Relaxed structures: BaPbSn2Se6

In BaPbSn2Se6, every Ba atom was replaced by Ca or Sr. Each began in the structure of BaPbSn2Se6, and the atoms and the lattice relaxed within its symmetry.

SrPbSn2Se6 (P4/mmm), held on the lattice of BaPbSn2Se6, relaxed in PBEsol (VASP):
{"group": "P4/mmm", "cell": {"a": 5.211, "c": 10.595}, "sites": [["Pb", "1d", 0.5, 0.5, 0.5], ["Se", "1a", 0, 0, 0], ["Se", "1b", 0, 0, 0.5], ["Se", "4i", 0, 0.5, 0.2984], ["Sn", "2g", 0, 0, 0.2481], ["Sr", "1c", 0.5, 0.5, 0]]}
